Relaxed structures: B7NP6

In B7NP6, every B atom was replaced by Al, Ga or In. Each began in the structure of B7NP6, and the atoms and the lattice relaxed within its symmetry.

Al7NP6 (I-4m2), relaxed in r2SCAN (VASP):
{"group": "I-4m2", "cell": {"a": 3.771, "c": 36.693}, "sites": [["Al", "2a", 0, 0, 0], ["Al", "4e", 0, 0, 0.1527], ["Al", "4e", 0, 0, 0.2717], ["Al", "4e", 0, 0, 0.4237], ["N", "2c", 0, 0.5, 0.25], ["P", "4f", 0, 0.5, 0.1145], ["P", "4f", 0, 0.5, 0.5382], ["P", "4f", 0, 0.5, 0.6905]]}

Al7NP6 (I-4m2), relaxed in PBEsol (VASP):
{"group": "I-4m2", "cell": {"a": 3.777, "c": 36.515}, "sites": [["Al", "2a", 0, 0, 0], ["Al", "4e", 0, 0, 0.1534], ["Al", "4e", 0, 0, 0.2707], ["Al", "4e", 0, 0, 0.4233], ["N", "2c", 0, 0.5, 0.25], ["P", "4f", 0, 0.5, 0.115], ["P", "4f", 0, 0.5, 0.5383], ["P", "4f", 0, 0.5, 0.6913]]}

Ga7NP6 (I-4m2), relaxed in PBEsol (VASP):
{"group": "I-4m2", "cell": {"a": 3.763, "c": 36.848}, "sites": [["Ga", "2a", 0, 0, 0], ["Ga", "4e", 0, 0, 0.1502], ["Ga", "4e", 0, 0, 0.2753], ["Ga", "4e", 0, 0, 0.4249], ["N", "2c", 0, 0.5, 0.25], ["P", "4f", 0, 0.5, 0.1127], ["P", "4f", 0, 0.5, 0.5376], ["P", "4f", 0, 0.5, 0.6875]]}

In7NP6 (I-4m2), relaxed in r2SCAN (VASP):
{"group": "I-4m2", "cell": {"a": 4.098, "c": 40.032}, "sites": [["In", "2a", 0, 0, 0], ["In", "4e", 0, 0, 0.1503], ["In", "4e", 0, 0, 0.2752], ["In", "4e", 0, 0, 0.4249], ["N", "2c", 0, 0.5, 0.25], ["P", "4f", 0, 0.5, 0.1127], ["P", "4f", 0, 0.5, 0.5376], ["P", "4f", 0, 0.5, 0.6876]]}

In7NP6 (I-4m2), relaxed in PBEsol (VASP):
{"group": "I-4m2", "cell": {"a": 4.081, "c": 39.857}, "sites": [["In", "2a", 0, 0, 0], ["In", "4e", 0, 0, 0.1503], ["In", "4e", 0, 0, 0.2752], ["In", "4e", 0, 0, 0.4249], ["N", "2c", 0, 0.5, 0.25], ["P", "4f", 0, 0.5, 0.1127], ["P", "4f", 0, 0.5, 0.5376], ["P", "4f", 0, 0.5, 0.6876]]}
